Ir2RhPt12 (I4/m)

This crystal was derived from RhPt4 (I4/m) by replacing 66.7% of the Rh by Ir in an ordered pattern.

Structure relaxed by r2SCAN in the program VASP. Relaxed separately: the machine-learned potential PET-OMat-S and vdW-DF2 (VASP).

Computing times, on virtual CPUs of a shared AMD EPYC server
Method | k-points | One run
r2SCAN (VASP) | 5×5×5 | 4.8 min on 2 CPUs
vdW-DF2 (VASP) | 5×5×5 | 3.6 min on 4 CPUs
rSCAN (VASP) | 5×5×5 | 4.8 min on 2 CPUs
PET-OMat-S | n/a | under 1 s on 1 CPU
One run is the wall time to compute the 15-atom cell from scratch, at fixed geometry with those k-points, plus any analysis of its bands, orbitals and charges, which differs between methods.

vdW-DF2 is the second nonlocal van der Waals functional, made for molecules. The density of states is a broadened average over interpolated bands, and can be 20% or more from the value at the Fermi level itself.

Formation energy (eV/atom): r2SCAN gives 0.028, PET-OMat-S gives 0.022, vdW-DF2 gives 0.030
Volume per atom (Å³): r2SCAN gives 15.08, PET-OMat-S gives 15.36, vdW-DF2 gives 17.01
Bulk modulus (GPa): PET-OMat-S gives 245
Density of states within 0.4 eV of E_F (states/eV per atom): r2SCAN gives 1.42, vdW-DF2 gives 1.72

It has no band gap in r2SCAN, and the states at the Fermi level are mainly Pt d.

At 0 K, PET-OMat-S finds no imaginary vibration in a supercell of 60 atoms. In r2SCAN it is unstable against its elements.

The crystal is tetragonal (I4/m). Its primitive cell in POSCAR format:
Ir2RhPt12
1.0
0 6.2068 0
6.2068 0 0
-3.1034 -3.1034 -5.8727
Ir Rh Pt
2 1 12
Direct
0.9989 0.9989 0.9978
0.3344 0.3344 0.6689
0.6667 0.6667 0.3333
0.2028 0.3984 0.0006
0.5355 0.7311 0.666
0.8684 0.0689 0.3333
0.1306 0.935 0.666
0.4649 0.2644 0.3333
0.7979 0.6023 0.0006
0.6023 0.2028 0.0006
0.935 0.5355 0.666
0.2644 0.8684 0.3333
0.7311 0.1306 0.666
0.0689 0.4649 0.3333
0.3984 0.7979 0.0006